Computed properties of V2PBr (P-6m2)

This crystal was derived from V2PCl (P-6m2; itself made from VSe by substitution) by replacing Cl by Br.

How was it computed?
We optimised the atoms and lattice with plane-wave PBE in GPAW, keeping the symmetry.

Computing times, on virtual CPUs of a shared server
Method | k-points | One run
PBE (GPAW) | 14×14×6 | 1.9 min on 2 CPUs
One run is the wall time to compute the 4-atom cell from scratch, at fixed geometry with those k-points, plus any analysis of its bands, orbitals and charges, which differs between methods.

The density of states is a broadened average over interpolated bands, and can be 20% or more from the value at the Fermi level itself. The formation energy's elemental references include the Br2 molecule and orthorhombic P. The Fermi velocity is from interpolated bands, which at times puts it 10 to 20% too low. Bulk V2PBr was computed with parallel spins. At its relaxed geometry under PBE, the lower of two antiparallel starts ends about 75 meV per magnetic atom lower, so the moment, gap and stability given are not the ground state's.

What does the calculation predict?
Formation energy (eV/atom): PBE gives −0.339
Spin moment per atom (μB): PBE gives 0.44
Volume per atom (Å³): PBE gives 18.13
Density of states at E_F (states/eV per atom): PBE gives 0.84
Mean Fermi velocity (10⁵ m/s): PBE gives 2.6

It has no band gap in PBE, and the states at the Fermi level are mainly V d. The machine-learned potential MACE-MPA-0 has no result, as it relaxes the crystal to another structure.

Where are the atoms?
The crystal is hexagonal, P-6m2 (No. 187), with a = 3.651 Å, c = 6.281 Å. Its sites are P 1c (1/3, 2/3, 0); Br 1f (2/3, 1/3, 1/2); V 2g (0, 0, 0.179).